Relaxed structures: CuAlSeTe

In CuAlSeTe, one Te atom in 10 was replaced by P or S. All runs used one cell of 40 atoms, in which the atoms and the lattice relaxed.

P substituting for Te in CuAlSeTe (Cc), 1 in 10, relaxed in r2SCAN:
40
Lattice="8.1082 4.0866 -5.7224 4.0211 -8.1812 -5.7273 -4.1637 8.1794 -5.7309" pbc="T T T"
Te 8.061 3.085 -15.75
Cu 5.922 2.931 -14.341
Al 6.141 7.239 -14.337
Se 6.068 0.982 -12.903
Te 6.047 5.052 -12.893
Cu 8.007 1.121 -11.454
Al 4.147 0.926 -11.448
Cu 3.945 5.205 -11.441
Al 4.154 9.066 -11.436
Se 4.087 -1.063 -10.074
Te 8.12 -1.017 -10.049
Se 0.023 3.081 -9.982
Te 4.012 3.101 -9.977
Se 8.172 3.067 -10.018
Se 4.046 7.13 -9.986
Al 6.232 -5.016 -8.613
Cu 6.012 -1.119 -8.601
Al 2.157 -0.916 -8.608
Al 6.227 3.187 -8.58
Cu 6.034 7.052 -8.611
Cu 1.951 3.235 -8.395
Al 2.129 7.043 -8.435
Te 2.033 -3.091 -7.16
Se 6.154 -3.072 -7.16
Se 2.078 1.059 -7.184
P 2.072 5.107 -7.16
Te -2.073 9.175 -7.158
Te 6.13 0.991 -7.15
Se -1.99 5.081 -7.143
Se 6.122 5.125 -7.142
Al 4.009 5.027 -5.884
Cu 0.195 5.185 -5.933
Cu 3.996 -7.033 -5.709
Al 4.217 -3.165 -5.708
Al 0.14 0.926 -5.742
Cu 4.01 1.112 -5.704
Te 4.146 -1.005 -4.256
Te 0.033 3.129 -4.339
Se 4.126 3.108 -4.341
Cu 2.015 -1.152 -2.848

P substituting for Te in CuAlSeTe (Cc), 1 in 10, relaxed in PBEsol:
40
Lattice="8.0491 4.0526 -5.7014 3.9978 -8.1204 -5.7031 -4.1343 8.1201 -5.705" pbc="T T T"
Te 7.992 3.078 -15.684
Cu 5.881 2.907 -14.282
Al 6.103 7.184 -14.278
Se 6.049 0.993 -12.859
Te 5.991 4.998 -12.837
Al 4.128 0.921 -11.4
Cu 7.945 1.114 -11.411
Cu 3.913 5.17 -11.395
Al 4.128 8.997 -11.39
Se 4.083 -1.081 -10.036
Te 8.05 -0.998 -10.01
Se 8.137 3.017 -9.979
Se 0.051 3.039 -9.937
Te 3.97 3.094 -9.935
Se 4.032 7.056 -9.943
Al 6.196 -4.982 -8.578
Cu 5.967 -1.117 -8.568
Al 2.151 -0.907 -8.57
Cu 5.986 6.991 -8.576
Al 6.188 3.165 -8.545
Cu 1.931 3.186 -8.375
Al 2.113 6.979 -8.394
Se 2.087 1.079 -7.156
Te 2.005 -3.084 -7.129
Se 6.133 -3.028 -7.133
Te 6.071 0.966 -7.122
P 2.026 5.038 -7.129
Se -1.949 5.068 -7.109
Se 6.096 5.108 -7.106
Te -2.075 9.089 -7.124
Al 3.972 4.985 -5.867
Cu 0.169 5.156 -5.895
Cu 3.971 -6.973 -5.683
Al 4.191 -3.14 -5.684
Al 0.147 0.921 -5.714
Cu 3.978 1.108 -5.684
Te 0.016 3.125 -4.319
Se 4.12 3.065 -4.327
Te 4.103 -0.978 -4.237
Cu 1.997 -1.149 -2.836

S substituting for Te in CuAlSeTe (Cc), 1 in 10, relaxed in r2SCAN:
40
Lattice="8.1057 4.0801 -5.7223 4.018 -8.179 -5.7377 -4.1516 8.1646 -5.7169" pbc="T T T"
Te 8.062 3.063 -15.749
Cu 5.916 2.912 -14.354
Al 6.142 7.201 -14.33
Se 6.055 0.956 -12.897
Te 6.044 5.023 -12.89
Cu 8.009 1.127 -11.464
Al 4.126 0.921 -11.44
Cu 3.943 5.184 -11.435
Al 4.173 9.044 -11.414
Se 4.083 -1.07 -10.086
Te 8.102 -1.017 -10.064
Se 0.037 3.075 -9.954
Te 4.027 3.085 -9.967
Se 8.17 3.06 -10.016
Se 4.053 7.099 -9.96
Al 6.217 -5.018 -8.622
Cu 6 -1.133 -8.605
Al 2.159 -0.913 -8.615
Al 6.235 3.16 -8.576
Cu 6.059 7.064 -8.603
Al 2.139 7.081 -8.461
Cu 1.963 3.205 -8.402
Te 2.038 -3.08 -7.16
Se 6.149 -3.081 -7.168
Se 2.088 1.051 -7.172
Se 6.108 5.115 -7.151
S 2.144 5.164 -7.156
Te 6.147 0.971 -7.147
Se -1.977 5.047 -7.139
Te -2.077 9.162 -7.147
Cu 0.188 5.174 -5.915
Al 4.062 5.034 -5.848
Cu 3.984 -7.022 -5.705
Al 4.218 -3.178 -5.718
Al 0.142 0.913 -5.746
Cu 4.029 1.076 -5.703
Te 0.045 3.122 -4.358
Se 4.099 3.101 -4.37
Te 4.14 -1.037 -4.235
Cu 1.999 -1.156 -2.832

S substituting for Te in CuAlSeTe (Cc), 1 in 10, relaxed in PBEsol:
40
Lattice="8.0453 4.0461 -5.7061 3.9931 -8.1158 -5.7178 -4.1195 8.1028 -5.6944" pbc="T T T"
Te 7.99 3.056 -15.694
Cu 5.871 2.885 -14.304
Al 6.104 7.142 -14.282
Se 6.03 0.97 -12.859
Te 5.987 4.966 -12.843
Al 4.101 0.915 -11.398
Cu 7.943 1.119 -11.43
Cu 3.912 5.149 -11.397
Al 4.151 8.974 -11.375
Se 4.077 -1.09 -10.059
Te 8.028 -0.996 -10.03
Se 8.133 3.01 -9.986
Se 0.068 3.035 -9.912
Te 3.986 3.079 -9.929
Se 4.039 7.023 -9.925
Al 6.179 -4.984 -8.59
Cu 5.95 -1.13 -8.578
Al 2.153 -0.903 -8.588
Cu 6.009 7.004 -8.577
Al 6.198 3.138 -8.545
Cu 1.949 3.183 -8.369
Al 2.118 7.021 -8.432
Se 2.097 1.072 -7.154
Te 2.007 -3.068 -7.136
Se 6.125 -3.037 -7.147
Te 6.09 0.947 -7.124
Se -1.931 5.027 -7.109
S 2.104 5.099 -7.13
Se 6.087 5.1 -7.123
Te -2.081 9.072 -7.116
Cu 0.191 5.137 -5.896
Al 4.031 4.99 -5.829
Cu 3.956 -6.956 -5.68
Al 4.189 -3.155 -5.701
Al 0.151 0.905 -5.726
Cu 3.996 1.071 -5.689
Se 4.091 3.052 -4.356
Te 0.03 3.114 -4.341
Te 4.088 -1.011 -4.223
Cu 1.979 -1.157 -2.82
